Relaxed structures: Rb2MoWCl12

Biaxial strain was applied to Rb2MoWCl12 in the (0001) plane. Positive strain is tensile. Indices refer to the conventional cell of the ordered crystal (R-3m). The atoms and the rest of the lattice relaxed, so that the only stress is the imposed one.

Rb2MoWCl12 (R-3m), +1.5% biaxial strain in the (0001) plane, spin-polarized, relaxed in r2SCAN (VASP):
{"group": "R-3m", "cell": {"a": 9.678, "c": 17.132}, "sites": [["Cl", "18h", 0.1031, 0.5515, 0.5877], ["Cl", "18h", 0.1082, 0.5541, 0.0883], ["Mo", "3a", 0, 0, 0], ["Rb", "6c", 0, 0, 0.2432], ["W", "3b", 0, 0, 0.5]]}

Rb2MoWCl12 (R-3m), +1.5% biaxial strain in the (0001) plane, spin-polarized, relaxed in PBEsol (VASP):
{"group": "R-3m", "cell": {"a": 9.573, "c": 16.957}, "sites": [["Cl", "18h", 0.1031, 0.5515, 0.5872], ["Cl", "18h", 0.1061, 0.5531, 0.0879], ["Mo", "3a", 0, 0, 0], ["Rb", "6c", 0, 0, 0.2438], ["W", "3b", 0, 0, 0.5]]}

Rb2MoWCl12 (R-3m), +3% biaxial strain in the (0001) plane, spin-polarized, relaxed in r2SCAN (VASP):
{"group": "R-3m", "cell": {"a": 9.821, "c": 17.023}, "sites": [["Cl", "18h", 0.1061, 0.5531, 0.5873], ["Cl", "18h", 0.1111, 0.2222, 0.4212], ["Mo", "3a", 0, 0, 0], ["Rb", "6c", 0, 0, 0.2435], ["W", "3b", 0, 0, 0.5]]}

Rb2MoWCl12 (R-3m), +3% biaxial strain in the (0001) plane, spin-polarized, relaxed in PBEsol (VASP):
{"group": "R-3m", "cell": {"a": 9.714, "c": 16.842}, "sites": [["Cl", "18h", 0.1062, 0.5531, 0.5868], ["Cl", "18h", 0.1092, 0.5546, 0.0874], ["Mo", "3a", 0, 0, 0], ["Rb", "6c", 0, 0, 0.2444], ["W", "3b", 0, 0, 0.5]]}

Rb2MoWCl12 (R-3m), +4.5% biaxial strain in the (0001) plane, spin-polarized, relaxed in r2SCAN (VASP):
{"group": "R-3m", "cell": {"a": 9.964, "c": 16.919}, "sites": [["Cl", "18h", 0.1093, 0.5546, 0.5869], ["Cl", "18h", 0.1096, 0.2192, 0.4207], ["Mo", "3a", 0, 0, 0], ["Rb", "6c", 0, 0, 0.2439], ["W", "3b", 0, 0, 0.5]]}

Rb2MoWCl12 (R-3m), +4.5% biaxial strain in the (0001) plane, spin-polarized, relaxed in PBEsol (VASP):
{"group": "R-3m", "cell": {"a": 9.856, "c": 16.738}, "sites": [["Cl", "18h", 0.1094, 0.5547, 0.5863], ["Cl", "18h", 0.1106, 0.2212, 0.4203], ["Mo", "3a", 0, 0, 0], ["Rb", "6c", 0, 0, 0.2445], ["W", "3b", 0, 0, 0.5]]}

Rb2MoWCl12 (R-3m), +4.5% biaxial strain in the (0001) plane, other dimensions held, spin-polarized, relaxed in PBEsol (VASP):
{"group": "R-3m", "cell": {"a": 9.856, "c": 17.076}, "sites": [["Cl", "18h", 0.1096, 0.5548, 0.5875], ["Cl", "18h", 0.1104, 0.2209, 0.4216], ["Mo", "3a", 0, 0, 0], ["Rb", "6c", 0, 0, 0.2428], ["W", "3b", 0, 0, 0.5]]}
